Relaxed structures: La2PdCu3Al4

In La2PdCu3Al4, one Al atom in 16 (site 1 of 3) was replaced by Si or Sn. All runs used one cell of 40 atoms, in which the atoms and the lattice relaxed.

Si substituting for Al (site 1 of 3) in La2PdCu3Al4 (P-4m2), 1 in 16, relaxed in r2SCAN:
{"group": "I-4m2", "cell": {"a": 8.59, "c": 20.417}, "sites": [["Al", "2d", 0, 0.5, 0.75], ["Al", "4e", 0, 0, 0.2503], ["Al", "8h", 0.2455, 0.2545, 0.75], ["Al", "8i", 0, 0.2483, 0.5625], ["Al", "8i", 0, 0.249, 0.0629], ["Cu", "2a", 0, 0, 0], ["Cu", "2b", 0, 0, 0.5], ["Cu", "4f", 0, 0.5, 0.0004], ["Cu", "8i", 0, 0.2499, 0.6846], ["Cu", "8i", 0, 0.2552, 0.1882], ["La", "8i", 0, 0.2493, 0.876], ["La", "8i", 0, 0.2548, 0.3727], ["Pd", "8g", 0.2495, 0.2495, 0.5], ["Si", "2c", 0, 0.5, 0.25]]}

Si substituting for Al (site 1 of 3) in La2PdCu3Al4 (P-4m2), 1 in 16, relaxed in PBEsol:
{"group": "I-4m2", "cell": {"a": 8.538, "c": 20.121}, "sites": [["Al", "2d", 0, 0.5, 0.75], ["Al", "4e", 0, 0, 0.25], ["Al", "8h", 0.2463, 0.2537, 0.75], ["Al", "8i", 0, 0.2483, 0.5635], ["Al", "8i", 0, 0.2488, 0.0642], ["Cu", "2a", 0, 0, 0], ["Cu", "2b", 0, 0, 0.5], ["Cu", "4f", 0, 0.5, 0.0004], ["Cu", "8i", 0, 0.2498, 0.6851], ["Cu", "8i", 0, 0.2559, 0.1883], ["La", "8i", 0, 0.2497, 0.8766], ["La", "8i", 0, 0.2548, 0.3735], ["Pd", "8g", 0.2498, 0.2498, 0.5], ["Si", "2c", 0, 0.5, 0.25]]}

Sn substituting for Al (site 1 of 3) in La2PdCu3Al4 (P-4m2), 1 in 16, relaxed in r2SCAN:
{"group": "I-4m2", "cell": {"a": 8.625, "c": 20.558}, "sites": [["Al", "2d", 0, 0.5, 0.75], ["Al", "4e", 0, 0, 0.251], ["Al", "8h", 0.2452, 0.2548, 0.75], ["Al", "8i", 0, 0.2493, 0.0617], ["Al", "8i", 0, 0.25, 0.5619], ["Cu", "2a", 0, 0, 0], ["Cu", "2b", 0, 0, 0.5], ["Cu", "4f", 0, 0.5, 0.0004], ["Cu", "8i", 0, 0.2407, 0.1839], ["Cu", "8i", 0, 0.2498, 0.6843], ["La", "8i", 0, 0.2495, 0.3761], ["La", "8i", 0, 0.2503, 0.8759], ["Pd", "8g", 0.2497, 0.2497, 0.5], ["Sn", "2c", 0, 0.5, 0.25]]}

Sn substituting for Al (site 1 of 3) in La2PdCu3Al4 (P-4m2), 1 in 16, relaxed in PBEsol:
{"group": "I-4m2", "cell": {"a": 8.568, "c": 20.28}, "sites": [["Al", "2d", 0, 0.5, 0.75], ["Al", "4e", 0, 0, 0.2513], ["Al", "8h", 0.2459, 0.2541, 0.75], ["Al", "8i", 0, 0.2492, 0.0628], ["Al", "8i", 0, 0.2501, 0.5631], ["Cu", "2a", 0, 0, 0], ["Cu", "2b", 0, 0, 0.5], ["Cu", "4f", 0, 0.5, 0.0003], ["Cu", "8i", 0, 0.2407, 0.1842], ["Cu", "8i", 0, 0.25, 0.6847], ["La", "8i", 0, 0.2498, 0.3768], ["La", "8i", 0, 0.2502, 0.8765], ["Pd", "8g", 0.2496, 0.2496, 0.5], ["Sn", "2c", 0, 0.5, 0.25]]}
